Relaxed structures: CaLaRh2

One point defect at a time was put into CaLaRh2: La-on-Ca antisite; Rh vacancy; La vacancy. The perfect cell has 32 atoms. Its lattice was held, and the atoms relaxed.

CaLaRh2 (P4/mmm), relaxed in r2SCAN:
{"group": "P4/mmm", "cell": {"a": 4.803, "c": 3.649}, "sites": [["Ca", "1a", 0, 0, 0], ["La", "1c", 0.5, 0.5, 0], ["Rh", "2e", 0, 0.5, 0.5]]}

CaLaRh2 (P4/mmm), relaxed in PBEsol:
{"group": "P4/mmm", "cell": {"a": 4.739, "c": 3.619}, "sites": [["Ca", "1a", 0, 0, 0], ["La", "1c", 0.5, 0.5, 0], ["Rh", "2e", 0, 0.5, 0.5]]}

A neutral La-on-Ca antisite in CaLaRh2 (P4/mmm), 32-atom cell, relaxed in r2SCAN:
{"group": "I4/mmm", "cell": {"a": 9.606, "c": 14.596}, "sites": [["Ca", "2b", 0, 0, 0.5], ["Ca", "4c", 0, 0.5, 0], ["Ca", "4d", 0, 0.5, 0.25], ["Ca", "4e", 0, 0, 0.2519], ["La", "2a", 0, 0, 0], ["La", "8f", 0.25, 0.25, 0.25], ["La", "8h", 0.2439, 0.2439, 0.5], ["Rh", "16n", 0, 0.2484, 0.123], ["Rh", "16n", 0, 0.249, 0.374]]}

A neutral La-on-Ca antisite in CaLaRh2 (P4/mmm), 32-atom cell, relaxed in PBEsol:
{"group": "I4/mmm", "cell": {"a": 9.477, "c": 14.477}, "sites": [["Ca", "2b", 0, 0, 0.5], ["Ca", "4c", 0, 0.5, 0], ["Ca", "4d", 0, 0.5, 0.25], ["Ca", "4e", 0, 0, 0.2514], ["La", "2a", 0, 0, 0], ["La", "8f", 0.25, 0.25, 0.25], ["La", "8h", 0.2437, 0.2437, 0.5], ["Rh", "16n", 0, 0.2479, 0.1225], ["Rh", "16n", 0, 0.2489, 0.3737]]}

A neutral Rh vacancy in CaLaRh2 (P4/mmm), 32-atom cell, relaxed in r2SCAN:
{"group": "Immm", "cell": {"a": 9.606, "b": 9.606, "c": 14.596}, "sites": [["Ca", "8m", 0.2483, 0, 0.3734], ["Ca", "8m", 0.2488, 0, 0.1238], ["La", "8l", 0, 0.2505, 0.3752], ["La", "8l", 0, 0.2535, 0.1247], ["Rh", "2b", 0, 0.5, 0.5], ["Rh", "2c", 0, 0, 0.5], ["Rh", "2d", 0, 0.5, 0], ["Rh", "4i", 0, 0, 0.2467], ["Rh", "4j", 0, 0.5, 0.2514], ["Rh", "8k", 0.25, 0.25, 0.25], ["Rh", "8n", 0.2458, 0.2562, 0]]}

A neutral Rh vacancy in CaLaRh2 (P4/mmm), 32-atom cell, relaxed in PBEsol:
{"group": "Immm", "cell": {"a": 9.477, "b": 9.477, "c": 14.477}, "sites": [["Ca", "8m", 0.2478, 0.5, 0.377], ["Ca", "8m", 0.248, 0.5, 0.127], ["La", "8l", 0, 0.2461, 0.3754], ["La", "8l", 0, 0.2495, 0.1249], ["Rh", "2a", 0, 0, 0], ["Rh", "2c", 0, 0, 0.5], ["Rh", "2d", 0, 0.5, 0], ["Rh", "4i", 0, 0, 0.2481], ["Rh", "4j", 0, 0.5, 0.2533], ["Rh", "8k", 0.25, 0.25, 0.25], ["Rh", "8n", 0.248, 0.2425, 0.5]]}

A neutral La vacancy in CaLaRh2 (P4/mmm), 32-atom cell, relaxed in r2SCAN:
{"group": "I4/mmm", "cell": {"a": 9.606, "c": 14.596}, "sites": [["Ca", "8f", 0.25, 0.25, 0.25], ["Ca", "8h", 0.2283, 0.2283, 0.5], ["La", "2a", 0, 0, 0], ["La", "4c", 0, 0.5, 0], ["La", "4d", 0, 0.5, 0.25], ["La", "4e", 0, 0, 0.2691], ["Rh", "16n", 0, 0.2426, 0.1256], ["Rh", "16n", 0, 0.2697, 0.3693]]}

A neutral La vacancy in CaLaRh2 (P4/mmm), 32-atom cell, relaxed in PBEsol:
{"group": "I4/mmm", "cell": {"a": 9.477, "c": 14.477}, "sites": [["Ca", "8f", 0.25, 0.25, 0.25], ["Ca", "8h", 0.2276, 0.2276, 0.5], ["La", "2a", 0, 0, 0], ["La", "4c", 0, 0.5, 0], ["La", "4d", 0, 0.5, 0.25], ["La", "4e", 0, 0, 0.266], ["Rh", "16n", 0, 0.2433, 0.125], ["Rh", "16n", 0, 0.2693, 0.3684]]}
